Relaxed structures: NbSe2

Biaxial strain was applied to NbSe2 in the (0001) plane. Positive strain is tensile. The atoms and the rest of the lattice relaxed, so that the only stress is the imposed one.

NbSe2 (P-3m1), relaxed in optB88-vdW (VASP):
{"group": "P-3m1", "cell": {"a": 3.493, "c": 6.31}, "sites": [["Nb", "1a", 0, 0, 0], ["Se", "2d", "1/3", "2/3", 0.2653]]}

NbSe2 (P-3m1), -1% biaxial strain in the (0001) plane, relaxed in PBE+D3(BJ) (our DFT code):
{"group": "P-3m1", "cell": {"a": 3.392, "c": 6.14}, "sites": [["Nb", "1a", 0, 0, 0], ["Se", "2d", "1/3", "2/3", 0.2763]]}

NbSe2 (P-3m1), -1% biaxial strain in the (0001) plane, relaxed in rev-vdW-DF2 (CP2K):
{"group": "P-3m1", "cell": {"a": 3.442, "c": 6.334}, "sites": [["Nb", "1a", 0, 0, 0], ["Se", "2d", "1/3", "2/3", 0.2685]]}

NbSe2 (P-3m1), -2% biaxial strain in the (0001) plane, relaxed in PBE+D3(BJ) (our DFT code):
{"group": "P-3m1", "cell": {"a": 3.358, "c": 6.174}, "sites": [["Nb", "1a", 0, 0, 0], ["Se", "2d", "1/3", "2/3", 0.277]]}

NbSe2 (P-3m1), -2% biaxial strain in the (0001) plane, relaxed in rev-vdW-DF2 (CP2K):
{"group": "P-3m1", "cell": {"a": 3.407, "c": 6.373}, "sites": [["Nb", "1a", 0, 0, 0], ["Se", "2d", "1/3", "2/3", 0.2691]]}

NbSe2 (P-3m1), -3% biaxial strain in the (0001) plane, relaxed in PBE+D3(BJ) (our DFT code):
{"group": "P-3m1", "cell": {"a": 3.324, "c": 6.212}, "sites": [["Nb", "1a", 0, 0, 0], ["Se", "2d", "1/3", "2/3", 0.2776]]}

NbSe2 (P-3m1), -3% biaxial strain in the (0001) plane, relaxed in optB88-vdW (VASP):
{"group": "P-3m1", "cell": {"a": 3.389, "c": 6.439}, "sites": [["Nb", "1a", 0, 0, 0], ["Se", "2d", "1/3", "2/3", 0.2669]]}

NbSe2 (P-3m1), -3% biaxial strain in the (0001) plane, relaxed in r2SCAN+rVV10 (our DFT code):
{"group": "P-3m1", "cell": {"a": 3.384, "c": 6.396}, "sites": [["Nb", "1a", 0, 0, 0], ["Se", "2d", "1/3", "2/3", 0.2647]]}

NbSe2 (P-3m1), -3% biaxial strain in the (0001) plane, relaxed in rev-vdW-DF2 (CP2K):
{"group": "P-3m1", "cell": {"a": 3.373, "c": 6.418}, "sites": [["Nb", "1a", 0, 0, 0], ["Se", "2d", "1/3", "2/3", 0.2696]]}

NbSe2 (P-3m1), -3% biaxial strain in the (0001) plane, other dimensions held, relaxed in PBE+D3(BJ) (our DFT code):
{"group": "P-3m1", "cell": {"a": 3.324, "c": 6.107}, "sites": [["Nb", "1a", 0, 0, 0], ["Se", "2d", "1/3", "2/3", 0.2815]]}

NbSe2 (P-3m1), -3% biaxial strain in the (0001) plane, other dimensions held, relaxed in rev-vdW-DF2 (CP2K):
{"group": "P-3m1", "cell": {"a": 3.373, "c": 6.29}, "sites": [["Nb", "1a", 0, 0, 0], ["Se", "2d", "1/3", "2/3", 0.2743]]}
